Magnetic moments of Dy2FeGa2 (C2/m)

The starting structure is that of Ho2CoGe2 (C2/m), with Ho replaced by Dy, Co replaced by Fe, and Ge replaced by Ga.

Method
VASP relaxed the atoms and the lattice in PBE, with PBE PAW potentials (Fe_pv, Ga_d, Dy_3), a 520 eV cutoff, Gaussian smearing of 0.1 eV and 7×7×2 k-points along the computed cell's own vectors. The spins are collinear and spin–orbit coupling is left out, so no moment has an orbital part. An atom's moment is the part within a sphere round it, so the atoms' moments needn't add up to the cell's. In a test, such moments on V to Ni lay typically 0.2 to 0.4 μB from measured ordered moments. In a test, a search of spin orders like the one below ended with antiparallel spins for three in four known antiferromagnets, and with parallel ones for seven in eight ferromagnets.

Computing times, on virtual CPUs of a shared server
Method | k-points | Work | Runs | Total CPU time
PBE (VASP) | 7×7×2 | 1 cell of 20 atoms, relaxed | 11 | 17 h
A total includes any relaxation, mostly from another method's geometry, and further runs for band edges, spin states, other properties or references, whose cells and meshes can differ.

The 4f electrons of Dy are frozen in the core, as in Dy³⁺, so no computed moment includes theirs. By Hund's rules the free ion has 10 μB, from spin and orbit together, and a crystal's field can lower that. The PBE formation energy is against the pure elements, each relaxed by the same method, and has no fitted corrections. In a test on known compounds, such values lay typically 0.05 eV per atom from measured enthalpies, and over 0.18 in one case of ten. It doesn't show whether the crystal is stable against other compounds.

Structure
The crystal is monoclinic (C2/m). Its 20-atom cell in POSCAR format:
Dy2FeGa2
1.0
0 -4.2619 0
-5.3296 -2.131 -0.0006
-1.0803 0 -18.3941
Fe Ga Dy
4 8 8
Direct
0.5454 0.9093 0.8248
0.9546 0.0907 0.6752
0.0454 0.9093 0.3248
0.4546 0.0907 0.1752
0.073 0.8541 0.5604
0.427 0.1459 0.9396
0.3727 0.2546 0.7191
0.1273 0.7454 0.7809
0.573 0.8541 0.0604
0.927 0.1459 0.4396
0.8727 0.2546 0.2191
0.6273 0.7454 0.2809
0.3664 0.2672 0.5574
0.1336 0.7328 0.9426
0.6606 0.6787 0.6665
0.8394 0.3213 0.8335
0.8664 0.2672 0.0574
0.6336 0.7328 0.4426
0.1606 0.6787 0.1665
0.3394 0.3213 0.3335

Spin moments in μB, without the 4f electrons of Dy, in the same order of atoms:
PBE: 2.08 2.08 −2.08 −2.08 −0.03 −0.03 −0.06 −0.06 0.03 0.03 0.06 0.06 −0.14 −0.14 −0.14 −0.14 0.14 0.14 0.14 0.14

Results
Net spin moment of the 20-atom cell, without the 4f electrons of Dy: PBE gives 0.00 μB
Formation energy: PBE gives −0.439 eV/atom
Volume: PBE gives 20.89 Å³ per atom

In PBE the state given has antiparallel spins that cancel, and no gap or one of under 0.1 eV. Its spins started with sizes of 3 μB on Fe. The cell was doubled to hold this order. The crystal was first relaxed from a start with parallel spins, and two other patterns of signs were then tried at that geometry. The lower lay 19 meV per atom of Fe below the first state, so it was relaxed in its turn and is the one given. The first had parallel spins, with a net moment of 6.19 μB for this cell. An order that wasn't tried may lie lower. The relaxation kept the symmetry of the atoms and their starting spins. Any distortions of under 0.02 Å were then averaged out.